Relaxed structures: ZrRuTe

A uniaxial stress strained ZrRuTe along [111]. Positive strain is tensile. Indices refer to the conventional cell of the ordered crystal (F-43m). The atoms and the rest of the lattice relaxed, so that the only stress is the imposed one.

ZrRuTe (F-43m), relaxed in N12 (VASP):
{"group": "F-43m", "cell": {"a": 6.219}, "sites": [["Ru", "4c", 0.25, 0.25, 0.25], ["Te", "4b", 0, 0, 0.5], ["Zr", "4a", 0, 0, 0]]}

ZrRuTe (F-43m), relaxed in revTPSS (VASP):
{"group": "F-43m", "cell": {"a": 6.258}, "sites": [["Ru", "4d", 0.25, 0.25, 0.75], ["Te", "4b", 0, 0, 0.5], ["Zr", "4a", 0, 0, 0]]}

ZrRuTe (F-43m), +0.8% uniaxial strain along [111], relaxed in r2SCAN (VASP):
{"group": "R3m", "cell": {"a": 4.44, "c": 10.989}, "sites": [["Ru", "3a", 0, 0, 0.2502], ["Te", "3a", 0, 0, 0.4994], ["Zr", "3a", 0, 0, 0.0004]]}

ZrRuTe (F-43m), +0.8% uniaxial strain along [111], relaxed in PBEsol (Quantum ESPRESSO):
{"group": "R3m", "cell": {"a": 4.412, "c": 10.921}, "sites": [["Ru", "3a", 0, 0, 0.2502], ["Te", "3a", 0, 0, 0.4994], ["Zr", "3a", 0, 0, 0.0004]]}

ZrRuTe (F-43m), +0.8% uniaxial strain along [111], relaxed in LDA (VASP):
{"group": "R3m", "cell": {"a": 4.386, "c": 10.856}, "sites": [["Ru", "3a", 0, 0, 0.2502], ["Te", "3a", 0, 0, 0.4994], ["Zr", "3a", 0, 0, 0.0004]]}

ZrRuTe (F-43m), +0.8% uniaxial strain along [111], relaxed in N12 (VASP):
{"group": "R3m", "cell": {"a": 4.387, "c": 10.858}, "sites": [["Ru", "3a", 0, 0, 0.7498], ["Te", "3a", 0, 0, 0.5005], ["Zr", "3a", 0, 0, 0.9996]]}

ZrRuTe (F-43m), +0.8% uniaxial strain along [111], relaxed in revTPSS (VASP):
{"group": "R3m", "cell": {"a": 4.414, "c": 10.926}, "sites": [["Ru", "3a", 0, 0, 0.2502], ["Te", "3a", 0, 0, 0.4994], ["Zr", "3a", 0, 0, 0.0004]]}

ZrRuTe (F-43m), +0.8% uniaxial strain along [111], relaxed in HSE06 (VASP):
{"group": "R3m", "cell": {"a": 4.41, "c": 10.916}, "sites": [["Ru", "3a", 0, 0, 0.2502], ["Te", "3a", 0, 0, 0.4994], ["Zr", "3a", 0, 0, 0.0004]]}

ZrRuTe (F-43m), +0.8% uniaxial strain along [111], relaxed in WC (SIESTA):
{"group": "R3m", "cell": {"a": 4.438, "c": 10.986}, "sites": [["Ru", "3a", 0, 0, 0.7497], ["Te", "3a", 0, 0, 0.5006], ["Zr", "3a", 0, 0, 0.9996]]}

ZrRuTe (F-43m), +1.6% uniaxial strain along [111], relaxed in r2SCAN (VASP):
{"group": "R3m", "cell": {"a": 4.429, "c": 11.076}, "sites": [["Ru", "3a", 0, 0, 0.7496], ["Te", "3a", 0, 0, 0.5011], ["Zr", "3a", 0, 0, 0.9993]]}

ZrRuTe (F-43m), +1.6% uniaxial strain along [111], relaxed in PBEsol (Quantum ESPRESSO):
{"group": "R3m", "cell": {"a": 4.401, "c": 11.007}, "sites": [["Ru", "3a", 0, 0, 0.2505], ["Te", "3a", 0, 0, 0.4988], ["Zr", "3a", 0, 0, 0.0007]]}

ZrRuTe (F-43m), +1.6% uniaxial strain along [111], relaxed in LDA (VASP):
{"group": "R3m", "cell": {"a": 4.375, "c": 10.942}, "sites": [["Ru", "3a", 0, 0, 0.2504], ["Te", "3a", 0, 0, 0.4988], ["Zr", "3a", 0, 0, 0.0008]]}

ZrRuTe (F-43m), +1.6% uniaxial strain along [111], relaxed in N12 (VASP):
{"group": "R3m", "cell": {"a": 4.376, "c": 10.944}, "sites": [["Ru", "3a", 0, 0, 0.2503], ["Te", "3a", 0, 0, 0.499], ["Zr", "3a", 0, 0, 0.0007]]}

ZrRuTe (F-43m), +1.6% uniaxial strain along [111], relaxed in revTPSS (VASP):
{"group": "R3m", "cell": {"a": 4.403, "c": 11.013}, "sites": [["Ru", "3a", 0, 0, 0.2503], ["Te", "3a", 0, 0, 0.4988], ["Zr", "3a", 0, 0, 0.0008]]}

ZrRuTe (F-43m), +1.6% uniaxial strain along [111], relaxed in HSE06 (VASP):
{"group": "R3m", "cell": {"a": 4.4, "c": 11.003}, "sites": [["Ru", "3a", 0, 0, 0.7496], ["Te", "3a", 0, 0, 0.5011], ["Zr", "3a", 0, 0, 0.9993]]}

ZrRuTe (F-43m), +1.6% uniaxial strain along [111], relaxed in WC (SIESTA):
{"group": "R3m", "cell": {"a": 4.426, "c": 11.073}, "sites": [["Ru", "3a", 0, 0, 0.7495], ["Te", "3a", 0, 0, 0.5013], ["Zr", "3a", 0, 0, 0.9993]]}

ZrRuTe (F-43m), +2.4% uniaxial strain along [111], relaxed in r2SCAN (VASP):
{"group": "R3m", "cell": {"a": 4.418, "c": 11.163}, "sites": [["Ru", "3a", 0, 0, 0.2506], ["Te", "3a", 0, 0, 0.4984], ["Zr", "3a", 0, 0, 0.001]]}

ZrRuTe (F-43m), +2.4% uniaxial strain along [111], relaxed in PBEsol (Quantum ESPRESSO):
{"group": "R3m", "cell": {"a": 4.39, "c": 11.094}, "sites": [["Ru", "3a", 0, 0, 0.7493], ["Te", "3a", 0, 0, 0.5017], ["Zr", "3a", 0, 0, 0.999]]}

ZrRuTe (F-43m), +2.4% uniaxial strain along [111], relaxed in LDA (VASP):
{"group": "R3m", "cell": {"a": 4.364, "c": 11.028}, "sites": [["Ru", "3a", 0, 0, 0.2506], ["Te", "3a", 0, 0, 0.4983], ["Zr", "3a", 0, 0, 0.0011]]}

ZrRuTe (F-43m), +2.4% uniaxial strain along [111], relaxed in N12 (VASP):
{"group": "R3m", "cell": {"a": 4.366, "c": 11.03}, "sites": [["Ru", "3a", 0, 0, 0.2504], ["Te", "3a", 0, 0, 0.4985], ["Zr", "3a", 0, 0, 0.001]]}

ZrRuTe (F-43m), +2.4% uniaxial strain along [111], relaxed in revTPSS (VASP):
{"group": "R3m", "cell": {"a": 4.392, "c": 11.099}, "sites": [["Ru", "3a", 0, 0, 0.7495], ["Te", "3a", 0, 0, 0.5017], ["Zr", "3a", 0, 0, 0.9988]]}

ZrRuTe (F-43m), +2.4% uniaxial strain along [111], relaxed in HSE06 (VASP):
{"group": "R3m", "cell": {"a": 4.389, "c": 11.089}, "sites": [["Ru", "3a", 0, 0, 0.7494], ["Te", "3a", 0, 0, 0.5016], ["Zr", "3a", 0, 0, 0.999]]}

ZrRuTe (F-43m), +2.4% uniaxial strain along [111], relaxed in WC (SIESTA):
{"group": "R3m", "cell": {"a": 4.415, "c": 11.16}, "sites": [["Ru", "3a", 0, 0, 0.7492], ["Te", "3a", 0, 0, 0.5019], ["Zr", "3a", 0, 0, 0.999]]}

ZrRuTe (F-43m), +2.4% uniaxial strain along [111], other dimensions held, relaxed in r2SCAN (VASP):
{"group": "R3m", "cell": {"a": 4.451, "c": 11.163}, "sites": [["Ru", "3a", 0, 0, 0.7495], ["Te", "3a", 0, 0, 0.5012], ["Zr", "3a", 0, 0, 0.9993]]}

ZrRuTe (F-43m), +2.4% uniaxial strain along [111], other dimensions held, relaxed in PBEsol (Quantum ESPRESSO):
{"group": "R3m", "cell": {"a": 4.423, "c": 11.094}, "sites": [["Ru", "3a", 0, 0, 0.7494], ["Te", "3a", 0, 0, 0.5013], ["Zr", "3a", 0, 0, 0.9993]]}

ZrRuTe (F-43m), +2.4% uniaxial strain along [111], other dimensions held, relaxed in LDA (VASP):
{"group": "R3m", "cell": {"a": 4.397, "c": 11.028}, "sites": [["Ru", "3a", 0, 0, 0.7496], ["Te", "3a", 0, 0, 0.5013], ["Zr", "3a", 0, 0, 0.9992]]}

ZrRuTe (F-43m), +2.4% uniaxial strain along [111], other dimensions held, relaxed in N12 (VASP):
{"group": "R3m", "cell": {"a": 4.397, "c": 11.03}, "sites": [["Ru", "3a", 0, 0, 0.7497], ["Te", "3a", 0, 0, 0.5011], ["Zr", "3a", 0, 0, 0.9992]]}

ZrRuTe (F-43m), +2.4% uniaxial strain along [111], other dimensions held, relaxed in revTPSS (VASP):
{"group": "R3m", "cell": {"a": 4.425, "c": 11.099}, "sites": [["Ru", "3a", 0, 0, 0.2504], ["Te", "3a", 0, 0, 0.4987], ["Zr", "3a", 0, 0, 0.0008]]}

ZrRuTe (F-43m), +2.4% uniaxial strain along [111], other dimensions held, relaxed in HSE06 (VASP):
{"group": "R3m", "cell": {"a": 4.421, "c": 11.089}, "sites": [["Ru", "3a", 0, 0, 0.7495], ["Te", "3a", 0, 0, 0.5012], ["Zr", "3a", 0, 0, 0.9993]]}

ZrRuTe (F-43m), +2.4% uniaxial strain along [111], other dimensions held, relaxed in WC (SIESTA):
{"group": "R3m", "cell": {"a": 4.449, "c": 11.16}, "sites": [["Ru", "3a", 0, 0, 0.7493], ["Te", "3a", 0, 0, 0.5014], ["Zr", "3a", 0, 0, 0.9992]]}
